Relaxed structures from a DFT study of GaAs (F-43m) with Ge on 6.25% of the As sites (1.4×10²¹ cm⁻³); periodic array of neutral dopants, at the undoped r2SCAN lattice

They can include metastable forms, forms that only their symmetry keeps from distorting, and reference structures, such as a clean host or a free molecule. Many lattices were held, and may come from another functional.

A doped cell (Ga16GeAs15), relaxed in r2SCAN on the undoped crystal's lattice:
{"group": "I-43m", "cell": {"a": 11.336}, "sites": [["As", "6b", 0, 0, 0.5], ["As", "24g", 0.0008, 0.2502, 0.7498], ["Ga", "8c", 0.1232, 0.1232, 0.8768], ["Ga", "24g", 0.1247, 0.1247, 0.3744], ["Ge", "2a", 0, 0, 0]]}
